Relaxed structures: Ba2HfS2Se2

Films of Ba2HfS2Se2 were cut with (001) or (100) faces. Each has the bulk's composition, and bare surfaces. Indices refer to the conventional cell of the ordered crystal (I4/mmm). The in-plane lattice was held at the bulk's, and all atoms relaxed.

Ba2HfS2Se2 (I4/mmm), relaxed in PBEsol (GPAW):
{"group": "I4/mmm", "cell": {"a": 4.918, "c": 16.213}, "sites": [["Ba", "4e", 0, 0, 0.3618], ["Hf", "2a", 0, 0, 0], ["S", "4c", 0, 0.5, 0], ["Se", "4e", 0, 0, 0.1648]]}

Ba2HfS2Se2 (I4/mmm), relaxed in r2SCAN+rVV10 (our DFT code):
{"group": "I4/mmm", "cell": {"a": 4.939, "c": 16.351}, "sites": [["Ba", "4e", 0, 0, 0.3611], ["Hf", "2a", 0, 0, 0], ["S", "4c", 0, 0.5, 0], ["Se", "4e", 0, 0, 0.1644]]}

The (001) surface of Ba2HfS2Se2 (I4/mmm), 16.2 Å film, relaxed in HSE06 (our DFT code):
14
Lattice="4.9599 0 0 0 4.9599 0 0 0 26.426" pbc="T T F"
Se 2.48 2.48 6.393
Ba 0 0 6.917
S 2.48 0 9.103
S 0 2.48 9.103
Hf 2.48 2.48 9.052
Ba 0 0 11.424
Se 2.48 2.48 11.782
Se 0 0 14.644
Ba 2.48 2.48 15.002
S 2.48 0 17.323
S 0 2.48 17.323
Hf 0 0 17.374
Ba 2.48 2.48 19.509
Se 0 0 20.033

The (001) surface of Ba2HfS2Se2 (I4/mmm), 16.2 Å film, relaxed in PBEsol (GPAW):
14
Lattice="4.9182 0 0 0 4.9182 0 0 0 26.426" pbc="T T F"
Se 2.459 2.459 6.448
Ba 0 0 6.986
Hf 2.459 2.459 9.095
S 2.459 0 9.151
S 0 2.459 9.151
Ba 0 0 11.434
Se 2.459 2.459 11.81
Se 0 0 14.616
Ba 2.459 2.459 14.992
Hf 0 0 17.331
S 2.459 0 17.275
S 0 2.459 17.275
Ba 2.459 2.459 19.44
Se 0 0 19.978

The (001) surface of Ba2HfS2Se2 (I4/mmm), 16.2 Å film, relaxed in r2SCAN (our DFT code):
14
Lattice="4.9611 0 0 0 4.9611 0 0 0 26.426" pbc="T T F"
Se 2.481 2.481 6.38
Ba 0 0 6.895
Hf 2.481 2.481 9.045
S 2.481 0 9.094
S 0 2.481 9.094
Ba 0 0 11.42
Se 2.481 2.481 11.78
Se 0 0 14.646
Ba 2.481 2.481 15.006
S 2.481 0 17.332
S 0 2.481 17.332
Hf 0 0 17.381
Ba 2.481 2.481 19.531
Se 0 0 20.046

The (001) surface of Ba2HfS2Se2 (I4/mmm), 16.2 Å film, relaxed in r2SCAN+rVV10 (our DFT code):
14
Lattice="4.9392 0 0 0 4.9392 0 0 0 26.426" pbc="T T F"
Se 2.47 2.47 6.405
Ba 0 0 6.921
S 2.47 0 9.118
S 0 2.47 9.118
Hf 2.47 2.47 9.069
Ba 0 0 11.426
Se 2.47 2.47 11.796
Se 0 0 14.63
Ba 2.47 2.47 15
S 2.47 0 17.308
S 0 2.47 17.308
Hf 0 0 17.357
Ba 2.47 2.47 19.505
Se 0 0 20.021

The (100) surface of Ba2HfS2Se2 (I4/mmm), 12.3 Å film, relaxed in HSE06 (our DFT code):
35
Lattice="16.407 0 0 0 4.9599 0 0 0 22.8186" pbc="T T F"
S 0 0 6.348
S 8.204 0 6.266
Se 5.538 2.48 6.567
Hf 8.204 2.48 6.565
Se 10.869 2.48 6.567
Ba 2.364 2.48 6.803
Ba 14.043 2.48 6.803
Hf 0 0 8.829
Ba 5.966 0 8.835
Ba 10.441 0 8.835
Se 2.694 0 8.947
Se 13.713 0 8.947
S 8.204 2.48 8.938
S 0 2.48 8.974
S 0 0 11.409
S 8.204 0 11.409
Ba 2.269 2.48 11.409
Se 5.514 2.48 11.409
Hf 8.204 2.48 11.409
Se 10.893 2.48 11.409
Ba 14.138 2.48 11.409
S 0 2.48 13.845
Se 2.694 0 13.872
Se 13.713 0 13.872
S 8.204 2.48 13.881
Hf 0 0 13.99
Ba 5.966 0 13.984
Ba 10.441 0 13.984
Ba 2.364 2.48 16.016
Ba 14.043 2.48 16.016
Se 5.538 2.48 16.252
Hf 8.204 2.48 16.253
Se 10.869 2.48 16.252
S 0 0 16.471
S 8.204 0 16.553

The (100) surface of Ba2HfS2Se2 (I4/mmm), 12.3 Å film, relaxed in PBEsol (GPAW):
35
Lattice="16.2128 0 0 0 4.9182 0 0 0 22.8186" pbc="T T F"
S 8.106 0 6.272
S 0 0 6.376
Se 5.458 2.459 6.627
Hf 8.106 2.459 6.593
Se 10.755 2.459 6.627
Ba 2.317 2.459 6.846
Ba 13.896 2.459 6.846
Hf 0 0 8.857
Ba 5.905 0 8.875
Ba 10.307 0 8.875
Se 2.677 0 8.981
Se 13.535 0 8.981
S 0 2.459 9.011
S 8.106 2.459 8.957
S 0 0 11.409
S 8.106 0 11.409
Ba 2.235 2.459 11.409
Se 5.431 2.459 11.409
Hf 8.106 2.459 11.409
Se 10.782 2.459 11.409
Ba 13.978 2.459 11.409
Se 2.677 0 13.837
Se 13.535 0 13.837
S 0 2.459 13.808
Ba 5.905 0 13.944
Ba 10.307 0 13.944
S 8.106 2.459 13.862
Hf 0 0 13.962
Ba 2.317 2.459 15.973
Ba 13.896 2.459 15.973
Se 5.458 2.459 16.192
Hf 8.106 2.459 16.226
Se 10.755 2.459 16.192
S 0 0 16.442
S 8.106 0 16.547

The (100) surface of Ba2HfS2Se2 (I4/mmm), 12.3 Å film, relaxed in r2SCAN (our DFT code):
35
Lattice="16.4447 0 0 0 4.9611 0 0 0 22.8186" pbc="T T F"
S 0 0 6.343
S 8.222 0 6.256
Se 5.551 2.481 6.566
Hf 8.222 2.481 6.567
Se 10.893 2.481 6.566
Ba 2.369 2.481 6.787
Ba 14.076 2.481 6.787
Hf 0 0 8.83
Ba 5.973 0 8.842
Ba 10.472 0 8.842
Se 2.699 0 8.947
Se 13.746 0 8.947
S 8.222 2.481 8.938
S 0 2.481 8.967
S 0 0 11.409
S 8.222 0 11.409
Ba 2.276 2.481 11.409
Se 5.526 2.481 11.409
Hf 8.222 2.481 11.409
Se 10.919 2.481 11.409
Ba 14.169 2.481 11.409
Se 2.699 0 13.871
Se 13.746 0 13.871
S 0 2.481 13.852
S 8.222 2.481 13.881
Hf 0 0 13.988
Ba 5.973 0 13.977
Ba 10.472 0 13.977
Ba 2.369 2.481 16.032
Ba 14.076 2.481 16.032
Se 5.551 2.481 16.252
Hf 8.222 2.481 16.252
Se 10.893 2.481 16.252
S 0 0 16.475
S 8.222 0 16.563

The (100) surface of Ba2HfS2Se2 (I4/mmm), 12.3 Å film, relaxed in r2SCAN+rVV10 (our DFT code):
35
Lattice="16.3512 0 0 0 4.9392 0 0 0 22.8186" pbc="T T F"
S 8.176 0 6.258
S 0 0 6.358
Se 5.511 2.47 6.594
Hf 8.176 2.47 6.577
Se 10.84 2.47 6.594
Ba 2.349 2.47 6.804
Ba 14.002 2.47 6.804
Hf 0 0 8.845
Ba 5.94 0 8.864
Ba 10.411 0 8.864
S 8.176 2.47 8.946
Se 2.692 0 8.968
Se 13.66 0 8.968
S 0 2.47 8.984
S 0 0 11.409
S 8.176 0 11.409
Ba 2.261 2.47 11.409
Se 5.486 2.47 11.409
Hf 8.176 2.47 11.409
Se 10.866 2.47 11.409
Ba 14.09 2.47 11.409
S 0 2.47 13.834
Se 2.692 0 13.851
Se 13.66 0 13.851
S 8.176 2.47 13.873
Hf 0 0 13.974
Ba 5.94 0 13.955
Ba 10.411 0 13.955
Ba 2.349 2.47 16.015
Ba 14.002 2.47 16.015
Se 5.511 2.47 16.224
Hf 8.176 2.47 16.242
Se 10.84 2.47 16.224
S 0 0 16.461
S 8.176 0 16.561
